Relaxed structures: HfTi2N2O

Biaxial strain was applied to HfTi2N2O in the (001) plane. Positive strain is tensile. The atoms and the rest of the lattice relaxed, so that the only stress is the imposed one.

HfTi2N2O (I4mm), -1.5% biaxial strain in the (001) plane, relaxed in LDA (VASP):
{"group": "I4mm", "cell": {"a": 3.002, "c": 12.98}, "sites": [["Hf", "2a", 0, 0, 0.6584], ["N", "2a", 0, 0, 0.172], ["N", "2a", 0, 0, 0.4978], ["O", "2a", 0, 0, 0.8313], ["Ti", "2a", 0, 0, 0.3447], ["Ti", "2a", 0, 0, 0.9958]]}

HfTi2N2O (I4mm), -3% biaxial strain in the (001) plane, relaxed in LDA (VASP):
{"group": "I4mm", "cell": {"a": 2.956, "c": 13.112}, "sites": [["Hf", "2a", 0, 0, 0.657], ["N", "2a", 0, 0, 0.1739], ["N", "2a", 0, 0, 0.4984], ["O", "2a", 0, 0, 0.8305], ["Ti", "2a", 0, 0, 0.3463], ["Ti", "2a", 0, 0, 0.9939]]}

HfTi2N2O (I4mm), -4.5% biaxial strain in the (001) plane, relaxed in LDA (VASP):
{"group": "I4mm", "cell": {"a": 2.911, "c": 13.298}, "sites": [["Hf", "2a", 0, 0, 0.6548], ["N", "2a", 0, 0, 0.1781], ["N", "2a", 0, 0, 0.4988], ["O", "2a", 0, 0, 0.8305], ["Ti", "2a", 0, 0, 0.3474], ["Ti", "2a", 0, 0, 0.9904]]}

HfTi2N2O (I4mm), -4.5% biaxial strain in the (001) plane, other dimensions held, relaxed in LDA (VASP):
{"group": "I4mm", "cell": {"a": 2.911, "c": 12.873}, "sites": [["Hf", "2a", 0, 0, 0.6575], ["N", "2a", 0, 0, 0.1749], ["N", "2a", 0, 0, 0.4977], ["O", "2a", 0, 0, 0.8307], ["Ti", "2a", 0, 0, 0.3449], ["Ti", "2a", 0, 0, 0.9945]]}
